Relaxed structures: NbFe4Pt5

Films of NbFe4Pt5 were cut with (110) or (101) faces. Each has the bulk's composition, and bare surfaces. Indices refer to the conventional cell of the ordered crystal (P4/mmm). On the tetragonal axes of the simpler crystal in which Fe and Nb aren't told apart, (110) is of the type {110} and (101) is of the type {501}. The in-plane lattice was held at the bulk's, and all atoms relaxed.

NbFe4Pt5 (P4/mmm), spin-polarized, relaxed in PBEsol:
{"group": "P4/mmm", "cell": {"a": 2.719, "c": 18.811}, "sites": [["Fe", "2g", 0, 0, 0.2079], ["Fe", "2g", 0, 0, 0.4025], ["Nb", "1a", 0, 0, 0], ["Pt", "1d", 0.5, 0.5, 0.5], ["Pt", "2h", 0.5, 0.5, 0.1092], ["Pt", "2h", 0.5, 0.5, 0.3048]]}

The (110) surface of NbFe4Pt5 (P4/mmm), 7.7 Å film, spin-polarized, relaxed in r2SCAN:
40
Lattice="18.8886 0 0 0 3.9013 0 0 0 18.7619" pbc="T T F"
Nb 0 1.951 6.31
Pt 1.98 0 6.468
Pt 5.699 0 6.537
Pt 9.444 0 6.542
Pt 13.189 0 6.537
Pt 16.908 0 6.468
Fe 3.927 1.951 6.501
Fe 14.962 1.951 6.501
Fe 7.597 1.951 6.578
Fe 11.292 1.951 6.578
Nb 0 0 8.35
Fe 3.849 0 8.391
Fe 7.573 0 8.394
Fe 11.316 0 8.394
Fe 15.04 0 8.391
Pt 1.978 1.951 8.391
Pt 5.691 1.951 8.422
Pt 9.444 1.951 8.429
Pt 13.198 1.951 8.422
Pt 16.911 1.951 8.391
Pt 5.691 0 10.34
Pt 9.444 0 10.332
Pt 13.198 0 10.34
Pt 1.978 0 10.371
Pt 16.911 0 10.371
Nb 0 1.951 10.412
Fe 3.849 1.951 10.37
Fe 7.573 1.951 10.367
Fe 11.316 1.951 10.367
Fe 15.04 1.951 10.37
Fe 7.597 0 12.184
Fe 11.292 0 12.184
Pt 5.699 1.951 12.225
Pt 9.444 1.951 12.219
Pt 13.189 1.951 12.225
Fe 3.927 0 12.261
Fe 14.962 0 12.261
Pt 1.98 1.951 12.293
Pt 16.908 1.951 12.293
Nb 0 0 12.452

The (110) surface of NbFe4Pt5 (P4/mmm), 7.7 Å film, spin-polarized, relaxed in PBEsol:
40
Lattice="18.8104 0 0 0 3.8453 0 0 0 18.7619" pbc="T T F"
Nb 0 1.923 6.339
Pt 1.996 0 6.499
Pt 16.814 0 6.499
Pt 5.686 0 6.582
Pt 9.405 0 6.588
Pt 13.124 0 6.582
Fe 3.858 1.923 6.592
Fe 7.545 1.923 6.638
Fe 11.266 1.923 6.638
Fe 14.952 1.923 6.592
Nb 0 0 8.339
Fe 3.831 0 8.405
Fe 7.542 0 8.408
Fe 11.268 0 8.408
Fe 14.98 0 8.405
Pt 1.973 1.923 8.409
Pt 5.671 1.923 8.441
Pt 9.405 1.923 8.445
Pt 13.139 1.923 8.441
Pt 16.837 1.923 8.409
Pt 5.671 0 10.321
Pt 9.405 0 10.317
Pt 13.139 0 10.321
Pt 1.973 0 10.353
Pt 16.837 0 10.353
Nb 0 1.923 10.423
Fe 3.831 1.923 10.357
Fe 7.542 1.923 10.354
Fe 11.268 1.923 10.354
Fe 14.98 1.923 10.357
Fe 7.545 0 12.124
Fe 11.266 0 12.124
Fe 3.858 0 12.17
Fe 14.952 0 12.17
Pt 5.686 1.923 12.18
Pt 9.405 1.923 12.173
Pt 13.124 1.923 12.18
Pt 1.996 1.923 12.263
Pt 16.814 1.923 12.263
Nb 0 0 12.423

The (101) surface of NbFe4Pt5 (P4/mmm), 10.8 Å film, spin-polarized, relaxed in r2SCAN:
40
Lattice="19.0889 0 0 0 2.7586 0 0 0 23.2294" pbc="T T F"
Fe 11.136 0 6.588
Pt 2.229 1.379 6.678
Pt 5.28 1.379 7.044
Fe 14.943 0 7.212
Pt 9.125 1.379 7.42
Nb 0.012 0 7.542
Pt 12.885 1.379 7.873
Fe 7.067 0 8.285
Pt 16.838 1.379 8.314
Fe 3.638 0 8.47
Fe 10.713 0 8.981
Pt 1.54 1.379 9.354
Fe 14.49 0 9.598
Pt 5.452 1.379 9.907
Pt 8.474 1.379 10.146
Nb 18.342 0 10.264
Pt 12.367 1.379 10.609
Fe 3.246 0 10.956
Pt 16.095 1.379 11.197
Fe 10.292 0 11.535
Fe 6.855 0 11.695
Pt 1.052 1.379 12.032
Fe 13.901 0 12.273
Pt 4.78 1.379 12.62
Nb 17.894 0 12.966
Pt 8.673 1.379 13.083
Pt 11.695 1.379 13.322
Fe 2.657 0 13.632
Pt 15.607 1.379 13.875
Fe 6.434 0 14.248
Fe 13.509 0 14.759
Fe 10.08 0 14.945
Pt 0.309 1.379 14.915
Pt 4.262 1.379 15.357
Nb 17.135 0 15.687
Pt 8.022 1.379 15.81
Fe 2.204 0 16.017
Pt 11.867 1.379 16.186
Fe 6.011 0 16.642
Pt 14.918 1.379 16.552

The (101) surface of NbFe4Pt5 (P4/mmm), 10.8 Å film, spin-polarized, relaxed in PBEsol:
40
Lattice="19.0059 0 0 0 2.719 0 0 0 23.2294" pbc="T T F"
Fe 11.058 0 6.633
Pt 2.216 1.36 6.746
Pt 5.204 1.36 7.116
Fe 14.825 0 7.248
Pt 9.084 1.36 7.482
Nb 18.981 0 7.557
Pt 12.782 1.36 7.941
Fe 7.023 0 8.319
Pt 16.72 1.36 8.361
Fe 3.592 0 8.528
Fe 10.641 0 9.049
Pt 1.513 1.36 9.369
Fe 14.429 0 9.606
Pt 5.392 1.36 9.928
Pt 8.437 1.36 10.17
Nb 18.254 0 10.267
Pt 12.327 1.36 10.634
Fe 3.204 0 10.974
Pt 16.018 1.36 11.208
Fe 10.26 0 11.53
Fe 6.812 0 11.7
Pt 1.055 1.36 12.021
Fe 13.869 0 12.255
Pt 4.745 1.36 12.596
Nb 17.824 0 12.963
Pt 8.636 1.36 13.059
Pt 11.681 1.36 13.302
Fe 2.644 0 13.624
Pt 15.56 1.36 13.861
Fe 6.432 0 14.18
Fe 13.48 0 14.701
Fe 10.05 0 14.91
Pt 0.352 1.36 14.869
Pt 4.29 1.36 15.289
Nb 17.098 0 15.673
Pt 7.989 1.36 15.748
Fe 2.248 0 15.981
Pt 11.868 1.36 16.113
Pt 14.856 1.36 16.483
Fe 6.014 0 16.597
